Relaxed structures: PbTe

Biaxial strain was applied to PbTe in the (0001) plane. Positive strain is tensile. The atoms and the rest of the lattice relaxed, so that the only stress is the imposed one.

PbTe (P63/mmc), -1.5% biaxial strain in the (0001) plane, relaxed in PBE (VASP):
{"group": "P6_3/mmc", "cell": {"a": 4.501, "c": 8.069}, "sites": [["Pb", "2a", 0, 0, 0], ["Te", "2c", "1/3", "2/3", 0.25]]}

PbTe (P63/mmc), -3% biaxial strain in the (0001) plane, relaxed in PBE (VASP):
{"group": "P6_3/mmc", "cell": {"a": 4.433, "c": 8.175}, "sites": [["Pb", "2a", 0, 0, 0], ["Te", "2c", "1/3", "2/3", 0.25]]}

PbTe (P63/mmc), -4.5% biaxial strain in the (0001) plane, relaxed in PBE (VASP):
{"group": "P6_3/mmc", "cell": {"a": 4.364, "c": 8.282}, "sites": [["Pb", "2a", 0, 0, 0], ["Te", "2c", "1/3", "2/3", 0.25]]}

PbTe (P63/mmc), -4.5% biaxial strain in the (0001) plane, other dimensions held, relaxed in PBE (VASP):
{"group": "P6_3/mmc", "cell": {"a": 4.364, "c": 7.965}, "sites": [["Pb", "2a", 0, 0, 0], ["Te", "2c", "1/3", "2/3", 0.25]]}
